Relaxed structures: Nb2W2Mo

The amount of Hf in Nb2W2Mo was varied, by putting it in place of one Nb atom in cells of 25 and 10 atoms. In each cell the atoms and the lattice relaxed.

Hf substituting for Nb in Nb2W2Mo (I4/mmm), 10% Hf, relaxed in LDA (VASP):
{"group": "I4", "cell": {"a": 7.095, "c": 15.971}, "sites": [["Hf", "2a", 0, 0, 0.1986], ["Mo", "2a", 0, 0, 0.6001], ["Mo", "8c", 0.1013, 0.3026, 0.0989], ["Nb", "2a", 0, 0, 0.0008], ["Nb", "8c", 0.0996, 0.2999, 0.5011], ["Nb", "8c", 0.1008, 0.2999, 0.699], ["W", "2a", 0, 0, 0.3974], ["W", "2a", 0, 0, 0.8026], ["W", "8c", 0.0997, 0.2998, 0.8975], ["W", "8c", 0.1012, 0.3022, 0.3035]]}

Hf substituting for Nb in Nb2W2Mo (I4/mmm), 10% Hf, relaxed in r2SCAN (VASP):
{"group": "I4", "cell": {"a": 7.182, "c": 16.194}, "sites": [["Hf", "2a", 0, 0, 0.9992], ["Mo", "2a", 0, 0, 0.4001], ["Mo", "8c", 0.1014, 0.3027, 0.8989], ["Nb", "2a", 0, 0, 0.8004], ["Nb", "8c", 0.0994, 0.2999, 0.3006], ["Nb", "8c", 0.1014, 0.3, 0.4995], ["W", "2a", 0, 0, 0.1963], ["W", "2a", 0, 0, 0.6036], ["W", "8c", 0.0994, 0.2998, 0.6965], ["W", "8c", 0.1014, 0.3025, 0.1045]]}

Hf substituting for Nb in Nb2W2Mo (I4/mmm), 25% Hf, relaxed in LDA (VASP):
10
Lattice="-3.1816 3.1816 0 -3.1766 -3.1766 0 1.5883 1.5883 8.0108" pbc="T T T"
Nb -1.588 -1.588 1.589
Hf -1.591 1.591 1.584
W -3.179 0.002 3.28
W 0 0 3.272
W -1.588 -1.588 4.776
W -1.591 1.591 4.764
Nb -3.179 0.002 6.428
Nb 0 0 6.421
Mo -1.588 -1.588 7.98
Mo -1.591 1.591 7.971

Hf substituting for Nb in Nb2W2Mo (I4/mmm), 25% Hf, relaxed in r2SCAN (VASP):
10
Lattice="-3.2168 3.2168 0 -3.2157 -3.2157 0 1.6078 1.6078 8.1296" pbc="T T T"
Nb -1.608 -1.608 1.619
Hf -1.608 1.608 1.615
W -3.216 0.001 3.35
W 0 0 3.343
W -1.608 -1.608 4.83
W -1.608 1.608 4.813
Nb -3.216 0.001 6.522
Nb 0 0 6.507
Mo -1.608 -1.608 8.094
Mo -1.608 1.608 8.086
